Computed properties of Au2SbAsO8 (C2)

Au2SbAsO8 was modelled from AuAsO4 (C2/c) by replacing 50% of the As by Sb in an ordered pattern.

Structure relaxed by PBE in the program VASP. Also run on that structure: the hybrid HSE06@PBE (GPAW). Relaxed separately: the machine-learned potential MACE-MPA-0+D3(BJ).

Computing times, on virtual CPUs of a shared server
Method | k-points | One run
PBE (VASP) | 5×5×3 | not given
HSE06@PBE (GPAW) | 3×3×2 | 2.6 min on 4 CPUs
MACE-MPA-0+D3(BJ) | n/a | under 1 s on 1 CPU
One run is the wall time to compute the 12-atom cell from scratch, at fixed geometry with those k-points, plus any analysis of its bands, orbitals and charges, which differs between methods.

The HSE06@PBE k-mesh misses a band edge, which was reached by a step of 0.21 eV along the PBE bands.

Property | Method and value
Band gap (eV) | PBE gives 1.80, HSE06@PBE gives 3.54
Formation energy (eV/atom) | PBE gives −0.705, MACE-MPA-0+D3(BJ) gives −0.826
Volume per atom (Å³) | PBE gives 17.76, MACE-MPA-0+D3(BJ) gives 16.65
Bulk modulus (GPa) | MACE-MPA-0+D3(BJ) gives 20
Harmonic-mean hole mass (m_e) | PBE gives 2.00

In PBE the gap is indirect; the valence edge is mainly O p and Au d; the conduction edge is mainly O p and Au d. In Quantum ESPRESSO, PBE gives a formation energy of −0.640 eV/atom.

At 0 K, MACE-MPA-0+D3(BJ) finds no imaginary vibration in a supercell of 48 atoms.

{"space_group": "C2 (No. 5)", "abc_angstrom": [8.245, 6.965, 7.469], "angles": [90, 96.36, 90], "sites": [["O", "4c", 0.0193, 0.2054, 0.7994], ["O", "4c", 0.0241, 0.8096, 0.314], ["O", "4c", 0.2122, 0.9151, 0.0417], ["O", "4c", 0.1897, 0.0727, 0.5308], ["Sb", "2a", 0, 0.0329, 0], ["As", "2b", 0, 0.9592, 0.5], ["Au", "4c", 0.2443, 0.2511, 0.7401]]}